Relaxed structures: Ag4Zn3

One point defect at a time was put into Ag4Zn3: Zn vacancy; Ag vacancy (15-fold site). The perfect cell has 28 atoms. Its lattice was held, and the atoms relaxed.

Ag4Zn3 (Cmmm), relaxed in r2SCAN:
{"group": "Cmmm", "cell": {"a": 4.949, "b": 8.572, "c": 5.308}, "sites": [["Ag", "4i", 0, 0.3332, 0], ["Ag", "4k", 0, 0, 0.2452], ["Zn", "2c", 0, 0.5, 0.5], ["Zn", "4f", 0.25, 0.25, 0.5]]}

Ag4Zn3 (Cmmm), relaxed in PBEsol:
{"group": "Cmmm", "cell": {"a": 4.909, "b": 8.503, "c": 5.24}, "sites": [["Ag", "4i", 0, 0.3332, 0], ["Ag", "4k", 0, 0, 0.2453], ["Zn", "2c", 0, 0.5, 0.5], ["Zn", "4f", 0.25, 0.25, 0.5]]}

Ag4Zn3 (Cmmm), relaxed in r2SCAN+D4:
{"group": "Cmmm", "cell": {"a": 4.926, "b": 8.532, "c": 5.281}, "sites": [["Ag", "4i", 0, 0.3332, 0], ["Ag", "4k", 0, 0, 0.2452], ["Zn", "2c", 0, 0.5, 0.5], ["Zn", "4f", 0.25, 0.25, 0.5]]}

A neutral Zn vacancy in Ag4Zn3 (Cmmm), 28-atom cell, relaxed in r2SCAN (doubtful: the result may have an error that comes from the set-up or the analysis):
{"group": "Fmmm", "cell": {"a": 9.898, "b": 10.615, "c": 17.143}, "sites": [["Ag", "16j", 0.25, 0.25, 0.1666], ["Ag", "16m", 0, 0.1267, 0.2466], ["Ag", "16m", 0, 0.2388, 0.0828], ["Ag", "16o", 0.2447, 0.1276, 0.5], ["Zn", "4b", 0, 0, 0.5], ["Zn", "8d", 0.25, 0, 0.25], ["Zn", "16n", 0.1228, 0, 0.115], ["Zn", "16n", 0.125, 0, 0.3741]]}

A neutral Zn vacancy in Ag4Zn3 (Cmmm), 28-atom cell, relaxed in PBEsol (doubtful: the result may have an error that comes from the set-up or the analysis):
{"group": "Fmmm", "cell": {"a": 9.819, "b": 10.48, "c": 17.007}, "sites": [["Ag", "16j", 0.25, 0.25, 0.1666], ["Ag", "16m", 0, 0.1267, 0.2453], ["Ag", "16m", 0, 0.242, 0.0829], ["Ag", "16o", 0.2446, 0.1277, 0.5], ["Zn", "4b", 0, 0, 0.5], ["Zn", "8d", 0.25, 0, 0.25], ["Zn", "16n", 0.1228, 0, 0.1142], ["Zn", "16n", 0.1248, 0, 0.3738]]}

A neutral Zn vacancy in Ag4Zn3 (Cmmm), 28-atom cell, relaxed in r2SCAN+D4 (doubtful: the result may have an error that comes from the set-up or the analysis):
{"group": "Fmmm", "cell": {"a": 9.852, "b": 10.563, "c": 17.065}, "sites": [["Ag", "16j", 0.25, 0.25, 0.1666], ["Ag", "16m", 0, 0.1267, 0.2463], ["Ag", "16m", 0, 0.2398, 0.0828], ["Ag", "16o", 0.2451, 0.1276, 0.5], ["Zn", "4b", 0, 0, 0.5], ["Zn", "8d", 0.25, 0, 0.25], ["Zn", "16n", 0.1227, 0, 0.1149], ["Zn", "16n", 0.125, 0, 0.374]]}

A neutral Ag vacancy (15-fold site) in Ag4Zn3 (Cmmm), 28-atom cell, relaxed in r2SCAN:
27
Lattice="-4.9488 0 -5.3077 4.9488 0 -5.3077 4.9488 -8.5716 0" pbc="T T T"
Ag 4.934 -8.448 -9.307
Ag 2.405 -4.43 -9.301
Zn -1.264 -2.143 -7.907
Zn 1.233 -2.143 -7.907
Zn 3.688 -6.421 -7.715
Zn 6.179 -6.421 -7.715
Zn 1.21 -6.418 -7.536
Ag 2.598 -4.14 -6.603
Ag -0.015 -0.067 -6.586
Ag -0.015 -2.973 -5.427
Ag -2.488 -1.398 -5.372
Ag 2.458 -1.398 -5.372
Ag 4.934 -5.671 -5.282
Ag 2.431 -7.102 -5.204
Ag 7.436 -7.102 -5.204
Ag 4.934 -2.825 -5.15
Ag 4.934 -8.333 -3.975
Ag 2.513 -4.43 -3.993
Zn -0.015 -4.341 -2.982
Zn -1.252 -2.156 -2.954
Zn 1.222 -2.156 -2.954
Zn 2.469 -8.549 -2.796
Zn 7.398 -8.549 -2.796
Zn 4.934 -4.319 -2.713
Zn 3.708 -6.418 -2.228
Ag 2.32 -4.14 -1.295
Ag -0.015 -0.247 -1.307

A neutral Ag vacancy (15-fold site) in Ag4Zn3 (Cmmm), 28-atom cell, relaxed in PBEsol:
27
Lattice="-4.9094 0 -5.2399 4.9094 0 -5.2399 4.9094 -8.5033 0" pbc="T T T"
Ag 4.894 -8.378 -9.174
Ag 2.418 -4.431 -9.197
Zn 1.221 -2.125 -7.884
Zn 3.657 -6.374 -7.634
Zn 6.132 -6.374 -7.634
Zn 1.201 -6.342 -7.35
Ag 2.562 -4.068 -6.534
Ag -0.015 -0.097 -6.479
Ag -0.015 -3.004 -5.388
Ag -2.465 -1.394 -5.341
Ag 2.434 -1.394 -5.341
Ag 4.894 -5.617 -5.243
Ag 2.431 -7.079 -5.094
Ag 7.357 -7.079 -5.094
Ag 4.894 -2.813 -5.129
Ag 2.461 -4.431 -3.958
Ag 4.894 -8.184 -3.898
Zn -1.242 -2.122 -3.019
Zn 1.212 -2.122 -3.019
Zn -0.015 -4.262 -2.765
Zn 2.465 -8.48 -2.669
Zn 7.324 -8.48 -2.669
Zn 4.894 -4.294 -2.738
Zn 3.658 -2.125 -2.644
Zn 3.679 -6.342 -2.11
Ag 2.317 -4.068 -1.294
Ag -0.015 -0.28 -1.284

A neutral Ag vacancy (15-fold site) in Ag4Zn3 (Cmmm), 28-atom cell, relaxed in r2SCAN+D4:
27
Lattice="-4.9261 0 -5.2814 4.9261 0 -5.2814 4.9261 -8.5323 0" pbc="T T T"
Ag 4.911 -8.4 -9.256
Ag 2.402 -4.415 -9.261
Zn 1.226 -2.132 -7.899
Zn 3.671 -6.393 -7.68
Zn 6.151 -6.393 -7.68
Zn 1.204 -6.381 -7.487
Ag 2.577 -4.115 -6.575
Ag -0.015 -0.078 -6.548
Ag -0.015 -2.986 -5.404
Ag 4.911 -5.65 -5.258
Ag -2.471 -1.393 -5.349
Ag 2.44 -1.393 -5.349
Ag 2.411 -7.073 -5.168
Ag 7.411 -7.073 -5.168
Ag 4.911 -2.816 -5.15
Ag 4.911 -8.283 -3.951
Ag 2.493 -4.415 -3.979
Zn -0.015 -4.314 -2.93
Zn -1.245 -2.142 -2.95
Zn 1.215 -2.142 -2.95
Zn 2.462 -8.509 -2.755
Zn 7.36 -8.509 -2.755
Zn 4.911 -4.299 -2.706
Zn 3.67 -2.132 -2.617
Zn 3.692 -6.381 -2.206
Ag 2.319 -4.115 -1.293
Ag -0.015 -0.242 -1.296
